Relaxed structures: HfZrSeTe3

In HfZrSeTe3, a fraction x of the Hf atoms was replaced by Ti. Every composition used one cell of 12 atoms with 2 of these sites, and the atoms and the lattice relaxed.

HfZrSeTe3 (P1), relaxed in r2SCAN+D3(BJ):
12
Lattice="7.4873 1.9628 -0.0727 4.4543 -1.9633 6.0133 3.034 -3.9291 -6.0874" pbc="T T T"
Se 8.144 -1.966 -4.826
Te 6.366 -3.928 -1.888
Te 6.366 -0.001 -1.888
Te 10.033 -1.965 -1.304
Hf 14.897 -3.93 -0.136
Hf 7.41 -1.965 -0.063
Se 5.111 -1.964 1.261
Te 8.562 -3.928 1.687
Te 8.561 -0.001 1.688
Zr 13.417 -1.966 2.837
Zr 5.929 -0.001 2.91
Te 6.999 -1.963 4.783

HfZrSeTe3 (P1), relaxed in rVV10:
12
Lattice="7.5035 1.9805 -0.0909 4.4494 -1.9799 6.0459 3.0544 -3.9627 -6.1381" pbc="T T T"
Se 8.139 -1.982 -4.889
Te 6.358 -3.963 -1.93
Te 6.358 -0.001 -1.929
Te 10.087 -1.981 -1.323
Hf 14.927 -3.96 -0.173
Hf 7.423 -1.979 -0.082
Se 5.084 -1.981 1.248
Te 8.606 -3.963 1.693
Te 8.606 -0.001 1.693
Zr 13.44 -1.982 2.821
Zr 5.937 0 2.913
Te 7.033 -1.98 4.814

HfTiZr2Se2Te6 (P1), relaxed in rVV10:
12
Lattice="7.4531 1.9609 -0.0896 4.4182 -1.9554 5.9755 3.0315 -3.9145 -6.0656" pbc="T T T"
Se 8.12 -1.953 -4.886
Te 6.318 -3.966 -1.876
Te 6.31 0.049 -1.882
Te 10.041 -1.953 -1.287
Ti 14.822 -3.899 -0.148
Hf 7.372 -1.951 -0.088
Se 5.019 -1.954 1.211
Te 8.554 -3.959 1.657
Te 8.549 0.045 1.654
Zr 13.338 -1.955 2.786
Zr 5.893 0.001 2.868
Te 6.953 -1.953 4.798

TiZrSeTe3 (P1), relaxed in r2SCAN+D3(BJ):
12
Lattice="7.3618 1.9133 -0.066 4.3824 -1.911 5.8698 2.9781 -3.8245 -5.9366" pbc="T T T"
Se 8.004 -1.911 -4.778
Te 6.252 -3.826 -1.78
Te 6.252 -0.002 -1.78
Te 9.857 -1.909 -1.201
Ti 14.65 -3.815 -0.117
Ti 7.288 -1.904 -0.051
Se 5.025 -1.911 1.158
Te 8.435 -3.826 1.619
Te 8.435 -0.002 1.62
Zr 13.181 -1.912 2.758
Zr 5.82 -0.001 2.825
Te 6.878 -1.909 4.735

TiZrSeTe3 (P1), relaxed in rVV10:
12
Lattice="7.4026 1.9371 -0.0827 4.3926 -1.9304 5.9153 3.0047 -3.8609 -5.9964" pbc="T T T"
Se 8.03 -1.925 -4.847
Te 6.27 -3.862 -1.82
Te 6.272 0.003 -1.821
Te 9.936 -1.924 -1.224
Ti 14.721 -3.848 -0.145
Ti 7.321 -1.921 -0.063
Se 5.023 -1.928 1.151
Te 8.497 -3.863 1.627
Te 8.5 0.002 1.627
Zr 13.248 -1.926 2.754
Zr 5.848 0.001 2.836
Te 6.928 -1.928 4.774
